Relaxed structures: CaCrO3

The outermost plane of O on both faces of a (001) film of CaCrO3 was replaced by S or Se. The film has 30 atoms in its cell. They relaxed, at the in-plane lattice that an earlier step gave it.

A (001) film of CaCrO3, about 8 Å thick, spin-polarized, not the ground state, relaxed in PBEsol:
30
Lattice="5.3045 0 0 0 7.4053 0 0 0 20.4203" pbc="T T F"
O 1.546 3.828 6.602
O 1.546 7.28 6.602
O 4.96 5.554 7.343
Ca 2.565 1.851 7.488
O 0.162 1.851 7.576
Cr 0.197 3.803 7.626
Cr 0.197 7.305 7.626
Ca 2.717 5.554 7.786
O 3.727 0.174 8.563
O 3.727 3.528 8.563
O 1.064 4.053 9.173
O 1.064 7.055 9.173
Ca 5.229 1.851 9.868
O 2.249 1.851 10.127
Cr 2.652 0 10.21
Cr 2.652 3.703 10.21
O 3.055 5.554 10.293
Ca 0.075 5.554 10.552
O 4.241 0.35 11.248
O 4.241 3.353 11.248
O 1.578 3.877 11.857
O 1.578 7.231 11.857
Ca 2.587 1.851 12.634
Cr 5.108 0.101 12.795
Cr 5.108 3.602 12.795
O 5.142 5.554 12.844
Ca 2.739 5.554 12.933
O 0.345 1.851 13.078
O 3.758 0.125 13.818
O 3.758 3.578 13.818

A (001) film of CaCrO3, about 8 Å thick, with S for the outermost O, spin-polarized, relaxed in PBEsol:
30
Lattice="5.3045 0 0 0 7.4053 0 0 0 20.2189" pbc="T T F"
S 1.376 4.493 5.664
S 1.376 6.615 5.664
O 0.284 1.851 7.298
O 4.781 5.554 7.409
Cr 0.033 3.815 7.481
Cr 0.033 7.293 7.481
Ca 2.528 1.851 7.555
Ca 2.648 5.554 7.896
O 3.734 0.259 8.481
O 3.734 3.443 8.481
O 1.1 4.032 8.972
O 1.1 7.076 8.972
Ca 5.203 1.851 9.785
O 2.196 1.851 10.017
Cr 2.652 0 10.109
Cr 2.652 3.703 10.109
O 3.108 5.554 10.202
Ca 0.102 5.554 10.434
O 4.204 0.329 11.247
O 4.204 3.374 11.247
O 1.571 3.962 11.738
O 1.571 7.146 11.738
Ca 2.656 1.851 12.323
Cr 5.272 0.112 12.738
Cr 5.272 3.591 12.738
Ca 2.776 5.554 12.664
O 0.523 1.851 12.81
O 5.021 5.554 12.921
S 3.928 0.79 14.555
S 3.928 2.913 14.555

A (001) film of CaCrO3, about 8 Å thick, with Se for the outermost O, spin-polarized, relaxed in PBEsol:
30
Lattice="5.3045 0 0 0 7.4053 0 0 0 20.2189" pbc="T T F"
Se 1.452 4.347 5.506
Se 1.452 6.761 5.506
O 0.271 1.851 7.316
O 4.814 5.554 7.35
Cr 0.024 3.802 7.474
Cr 0.024 7.306 7.474
Ca 2.527 1.851 7.568
Ca 2.666 5.554 7.882
O 3.742 0.25 8.493
O 3.742 3.453 8.493
O 1.109 4.037 8.955
O 1.109 7.071 8.955
Ca 5.199 1.851 9.798
O 2.194 1.851 10.02
Cr 2.652 0 10.109
Cr 2.652 3.703 10.109
O 3.11 5.554 10.199
Ca 0.105 5.554 10.42
O 4.195 0.334 11.263
O 4.195 3.368 11.263
O 1.563 3.952 11.726
O 1.563 7.156 11.726
Ca 2.639 1.851 12.337
Cr 5.281 0.1 12.745
Cr 5.281 3.603 12.745
Ca 2.778 5.554 12.651
O 0.49 1.851 12.869
O 5.033 5.554 12.903
Se 3.852 0.644 14.713
Se 3.852 3.059 14.713
